Relaxed structures: Li2YLuS4

In Li2YLuS4, every Lu atom was replaced by Sb or La. Each began in the structure of Li2YLuS4, and the atoms and the lattice relaxed within its symmetry.

Li2YLuS4 (I-4m2), relaxed in r2SCAN (VASP):
{"group": "I-4m2", "cell": {"a": 5.375, "c": 11.062}, "sites": [["Li", "2b", 0, 0, 0.5], ["Li", "2d", 0, 0.5, 0.75], ["Lu", "2c", 0, 0.5, 0.25], ["S", "4e", 0, 0, 0.2463], ["S", "4f", 0, 0.5, 0.0091], ["Y", "2a", 0, 0, 0]]}

Li2YLuS4 (I-4m2), relaxed in r2SCAN-L (VASP):
{"group": "I-4m2", "cell": {"a": 5.36, "c": 10.982}, "sites": [["Li", "2b", 0, 0, 0.5], ["Li", "2d", 0, 0.5, 0.75], ["Lu", "2c", 0, 0.5, 0.25], ["S", "4e", 0, 0, 0.2471], ["S", "4f", 0, 0.5, 0.008], ["Y", "2a", 0, 0, 0]]}

Li2YLuS4 (I-4m2), relaxed in SCAN (GPAW):
{"group": "I-4m2", "cell": {"a": 5.364, "c": 11.059}, "sites": [["Li", "2b", 0, 0, 0.5], ["Li", "2d", 0, 0.5, 0.75], ["Lu", "2c", 0, 0.5, 0.25], ["S", "4e", 0, 0, 0.246], ["S", "4f", 0, 0.5, 0.0103], ["Y", "2a", 0, 0, 0]]}

Li2YLuS4 (I-4m2), relaxed in WC (SIESTA):
{"group": "I-4m2", "cell": {"a": 5.339, "c": 10.894}, "sites": [["Li", "2b", 0, 0, 0.5], ["Li", "2d", 0, 0.5, 0.75], ["Lu", "2c", 0, 0.5, 0.25], ["S", "4e", 0, 0, 0.248], ["S", "4f", 0, 0.5, 0.0073], ["Y", "2a", 0, 0, 0]]}

Li2YSbS4 (I-4m2), relaxed in PBEsol (GPAW):
{"group": "I-4m2", "cell": {"a": 5.38, "c": 10.927}, "sites": [["Li", "2b", 0, 0, 0.5], ["Li", "2d", 0, 0.5, 0.75], ["S", "4e", 0, 0, 0.2486], ["S", "4f", 0, 0.5, 0.0028], ["Sb", "2c", 0, 0.5, 0.25], ["Y", "2a", 0, 0, 0]]}

Li2YSbS4 (I-4m2), relaxed in SCAN (GPAW):
{"group": "I-4m2", "cell": {"a": 5.426, "c": 11.08}, "sites": [["Li", "2b", 0, 0, 0.5], ["Li", "2d", 0, 0.5, 0.75], ["S", "4e", 0, 0, 0.247], ["S", "4f", 0, 0.5, 0.0038], ["Sb", "2c", 0, 0.5, 0.25], ["Y", "2a", 0, 0, 0]]}

Li2LaYS4 (I-4m2), relaxed in PBEsol (GPAW):
{"group": "I-4m2", "cell": {"a": 5.526, "c": 11.297}, "sites": [["La", "2c", 0, 0.5, 0.25], ["Li", "2b", 0, 0, 0.5], ["Li", "2d", 0, 0.5, 0.75], ["S", "4e", 0, 0, 0.2374], ["S", "4f", 0, 0.5, 0.5029], ["Y", "2a", 0, 0, 0]]}

Li2LaYS4 (I-4m2), relaxed in r2SCAN-L (VASP):
{"group": "I-4m2", "cell": {"a": 5.556, "c": 11.385}, "sites": [["La", "2c", 0, 0.5, 0.25], ["Li", "2b", 0, 0, 0.5], ["Li", "2d", 0, 0.5, 0.75], ["S", "4e", 0, 0, 0.2374], ["S", "4f", 0, 0.5, 0.5029], ["Y", "2a", 0, 0, 0]]}

Li2LaYS4 (I-4m2), relaxed in SCAN (GPAW):
{"group": "I-4m2", "cell": {"a": 5.575, "c": 11.495}, "sites": [["La", "2c", 0, 0.5, 0.25], ["Li", "2b", 0, 0, 0.5], ["Li", "2d", 0, 0.5, 0.75], ["S", "4e", 0, 0, 0.2356], ["S", "4f", 0, 0.5, 0.5014], ["Y", "2a", 0, 0, 0]]}

Li2LaYS4 (I-4m2), relaxed in WC (SIESTA):
{"group": "I-4m2", "cell": {"a": 5.543, "c": 11.296}, "sites": [["La", "2c", 0, 0.5, 0.25], ["Li", "2b", 0, 0, 0.5], ["Li", "2d", 0, 0.5, 0.75], ["S", "4e", 0, 0, 0.238], ["S", "4f", 0, 0.5, 0.5038], ["Y", "2a", 0, 0, 0]]}

Li2LaYS4 (I-4m2), held on the lattice of Li2YLuS4, relaxed in r2SCAN (VASP):
{"group": "I-4m2", "cell": {"a": 5.376, "c": 11.06}, "sites": [["La", "2c", 0, 0.5, 0.25], ["Li", "2b", 0, 0, 0.5], ["Li", "2d", 0, 0.5, 0.75], ["S", "4e", 0, 0, 0.2428], ["S", "4f", 0, 0.5, 0.5083], ["Y", "2a", 0, 0, 0]]}

Li2LaYS4 (I-4m2), held on the lattice of Li2YLuS4, relaxed in PBEsol (GPAW):
{"group": "I-4m2", "cell": {"a": 5.33, "c": 10.892}, "sites": [["La", "2c", 0, 0.5, 0.25], ["Li", "2b", 0, 0, 0.5], ["Li", "2d", 0, 0.5, 0.75], ["S", "4e", 0, 0, 0.2435], ["S", "4f", 0, 0.5, 0.5091], ["Y", "2a", 0, 0, 0]]}

Li2LaYS4 (I-4m2), held on the lattice of Li2YLuS4, relaxed in SCAN (GPAW):
{"group": "I-4m2", "cell": {"a": 5.364, "c": 11.059}, "sites": [["La", "2c", 0, 0.5, 0.25], ["Li", "2b", 0, 0, 0.5], ["Li", "2d", 0, 0.5, 0.75], ["S", "4e", 0, 0, 0.2421], ["S", "4f", 0, 0.5, 0.5082], ["Y", "2a", 0, 0, 0]]}
